Relaxed structures: GaAs

Films of GaAs with (10-10) faces were cut to different thicknesses. Each has the bulk's composition, and bare surfaces. The in-plane lattice was held at the bulk's, and all atoms relaxed.

The (10-10) surface of GaAs (P63mc), 3.5 Å film, relaxed in PBEsol (GPAW):
4
Lattice="4.0104 0 0 0 6.6093 0 0 0 14.153" pbc="T T F"
As 2.005 4.277 6.158
Ga 0 3.165 6.961
Ga 2.005 6.47 7.192
As 0 0.972 7.995

The (10-10) surface of GaAs (P63mc), 6.9 Å film, relaxed in PBEsol (GPAW):
8
Lattice="4.0104 0 0 0 6.6093 0 0 0 17.612" pbc="T T F"
As 2.005 4.093 6.211
Ga 2.005 6.324 7.051
Ga 0 3.506 7.538
As 0 0.961 7.668
As 0 4.266 9.944
Ga 0 0.201 10.074
Ga 2.005 3.019 10.561
As 2.005 0.788 11.401

The (10-10) surface of GaAs (P63mc), 10.4 Å film, relaxed in PBEsol (GPAW):
12
Lattice="4.0104 0 0 0 6.6093 0 0 0 21.071" pbc="T T F"
As 2.005 4.054 6.212
Ga 2.005 6.286 7.029
Ga 0 3.475 7.543
As 0 0.935 7.644
As 0 4.2 9.917
Ga 0 0.071 9.996
Ga 2.005 3.375 11.075
As 2.005 0.895 11.154
As 2.005 4.24 13.427
Ga 2.005 0.171 13.528
Ga 0 2.982 14.042
As 0 0.749 14.859

The (10-10) surface of GaAs (P63mc), 13.8 Å film, relaxed in PBEsol (GPAW):
16
Lattice="4.0104 0 0 0 6.6093 0 0 0 24.5301" pbc="T T F"
As 2.005 4.035 6.209
Ga 2.005 6.269 7.018
Ga 0 3.464 7.544
As 0 0.921 7.63
As 0 4.177 9.92
Ga 0 0.043 9.975
As 2.005 0.887 11.124
Ga 2.005 3.363 11.084
Ga 2.005 0.058 13.446
As 2.005 4.192 13.406
As 0 0.872 14.61
Ga 0 3.347 14.555
As 0 4.225 16.9
Ga 0 0.159 16.986
Ga 2.005 2.965 17.512
As 2.005 0.73 18.321
